Al5GaP2As4 (P3m1)

This crystal was modelled from Al5BP2As4 (P3m1; itself made from AlAs by substitution) by replacing B by Ga.

Structure relaxed by r2SCAN in the program VASP. Relaxed separately: the hybrid HSE06 (VASP), PBEsol (VASP) and the machine-learned potential MACE-MPA-0.

Computing times, on virtual CPUs of a shared AMD EPYC server
Method | k-points | One run
r2SCAN (VASP) | 7×7×1 | not given
PBEsol (VASP) | 7×7×1 | not given
rSCAN (GPAW) | 7×7×1 | 4 min on 4 CPUs
HSE06 (VASP) | 4×4×1 | not given
MACE-MPA-0 | n/a | under 1 s on 1 CPU
One run is the wall time to compute the 12-atom cell from scratch, at fixed geometry with those k-points, plus any analysis of its bands, orbitals and charges, which differs between methods. Semilocal runs correct the energies, forces and stresses of HSE06 (VASP) for a coarse k-mesh, and a single run's time leaves them out.

The formation energy's elemental references include orthorhombic P. The hardness isn't simulated, but is estimated as 0.151 times the shear modulus, by Teter's empirical rule. In tests on known covalent crystals, that was typically within 20% of the measured hardness, and at times 50% off. It leaves out the hardening of real samples by alloying, dopants and other defects. The HSE06 k-mesh is coarse, which can put its gap about 0.05 eV off.

The crystal is trigonal (P3m1). Its primitive cell in extended XYZ format, in Å:
12
Lattice="3.9639 0 0 -1.9819 3.4328 0 0 0 19.4208" pbc="T T T"
Ga 0 2.289 3.171
Al 0 0 0.065
Al 1.982 1.144 6.473
Al 0 0 9.77
Al 0 2.289 12.887
Al 1.982 1.144 16.185
P 0 2.289 0.802
P 0 2.289 10.515
As 1.982 1.144 4.02
As 0 0 7.313
As 1.982 1.144 13.731
As 0 0 17.028

Ga has 3 As at 2.44 and 1 P at 2.37 Å.

At 0 K, PBEsol finds no imaginary vibration at the zone centre.

Property | r2SCAN | HSE06 | PBEsol | MACE-MPA-0
Band gap (eV) | 1.62 | 1.96 | 1.18 | n/a
Formation energy (eV/atom) | −0.631 | −0.632 | −0.451 | −0.499
Volume per atom (Å³) | 22.02 | 22.04 | 22.03 | 22.48
Bulk modulus (GPa) | 81 | n/a | 77 | 85
Vickers hardness estimate (GPa) | 7.3 | n/a | 6.4 | 5.7
Harmonic-mean electron mass (m_e) | 0.332 | 0.322 | 0.326 | n/a

In r2SCAN the gap is indirect; the valence edge is mainly As p.